Relaxed structures: AcN

Films of AcN with (10-10) faces were cut to different thicknesses. Each has the bulk's composition, and bare surfaces. The in-plane lattice was held at the bulk's, and all atoms relaxed.

The (10-10) surface of AcN (P63mc), 3.7 Å film, relaxed in r2SCAN:
4
Lattice="4.2861 0 0 0 6.2751 0 0 0 14.2245" pbc="T T F"
Ac 2.143 6.247 6.345
N 2.143 3.95 7.063
N 0 0.812 7.162
Ac 0 3.11 7.879

The (10-10) surface of AcN (P63mc), 3.7 Å film, relaxed in PBEsol:
4
Lattice="4.2423 0 0 0 6.2221 0 0 0 14.2245" pbc="T T F"
Ac 2.121 6.196 6.336
N 2.121 3.915 7.063
N 0 0.804 7.161
Ac 0 3.085 7.888

The (10-10) surface of AcN (P63mc), 7.3 Å film, relaxed in r2SCAN:
8
Lattice="4.2861 0 0 0 6.2751 0 0 0 17.8982" pbc="T T F"
Ac 2.143 0.025 6.443
N 2.143 4.051 6.903
N 0 0.557 7.57
Ac 0 3.211 7.796
Ac 0 0.073 10.102
N 0 3.694 10.328
N 2.143 0.914 10.995
Ac 2.143 3.163 11.455

The (10-10) surface of AcN (P63mc), 7.3 Å film, relaxed in PBEsol:
8
Lattice="4.2423 0 0 0 6.2221 0 0 0 17.8982" pbc="T T F"
Ac 2.121 0.033 6.465
N 2.121 4.023 6.93
N 0 0.544 7.588
Ac 0 3.178 7.811
Ac 0 0.067 10.087
N 0 3.655 10.311
N 2.121 0.912 10.968
Ac 2.121 3.145 11.433

The (10-10) surface of AcN (P63mc), 11.0 Å film, relaxed in r2SCAN:
12
Lattice="4.2861 0 0 0 6.2751 0 0 0 21.5718" pbc="T T F"
Ac 2.143 0.071 6.44
N 2.143 4.094 6.843
N 0 0.581 7.601
Ac 0 3.257 7.747
Ac 0 0.016 10.135
N 0 3.748 10.24
N 2.143 0.61 11.332
Ac 2.143 3.153 11.436
Ac 2.143 0.119 13.824
N 2.143 3.719 13.971
N 0 0.957 14.729
Ac 0 3.208 15.132

The (10-10) surface of AcN (P63mc), 11.0 Å film, relaxed in PBEsol:
12
Lattice="4.2423 0 0 0 6.2221 0 0 0 21.5718" pbc="T T F"
Ac 2.121 0.082 6.481
N 2.121 4.068 6.893
N 0 0.573 7.636
Ac 0 3.227 7.783
Ac 0 0.007 10.139
N 0 3.709 10.248
N 2.121 0.598 11.324
Ac 2.121 3.118 11.433
Ac 2.121 0.116 13.789
N 2.121 3.684 13.935
N 0 0.957 14.679
Ac 0 3.194 15.091

The (10-10) surface of AcN (P63mc), 14.7 Å film, relaxed in r2SCAN:
16
Lattice="4.2861 0 0 0 6.2751 0 0 0 25.2454" pbc="T T F"
Ac 2.143 0.093 6.426
N 2.143 4.115 6.814
N 0 0.596 7.593
Ac 0 3.279 7.719
Ac 0 0.034 10.125
N 0 3.776 10.204
N 2.143 0.617 11.353
Ac 2.143 3.178 11.404
Ac 2.143 0.04 13.842
N 2.143 3.754 13.892
N 0 0.639 15.041
Ac 0 3.171 15.12
Ac 0 0.141 17.526
N 0 3.734 17.653
N 2.143 0.978 18.432
Ac 2.143 3.23 18.82

The (10-10) surface of AcN (P63mc), 14.7 Å film, relaxed in PBEsol:
16
Lattice="4.2423 0 0 0 6.2221 0 0 0 25.2454" pbc="T T F"
Ac 2.121 0.107 6.487
N 2.121 4.091 6.885
N 0 0.59 7.65
Ac 0 3.25 7.774
Ac 0 0.028 10.149
N 0 3.738 10.233
N 2.121 0.607 11.366
Ac 2.121 3.144 11.419
Ac 2.121 0.033 13.827
N 2.121 3.719 13.879
N 0 0.627 15.012
Ac 0 3.139 15.097
Ac 0 0.139 17.471
N 0 3.701 17.596
N 2.121 0.98 18.361
Ac 2.121 3.218 18.758
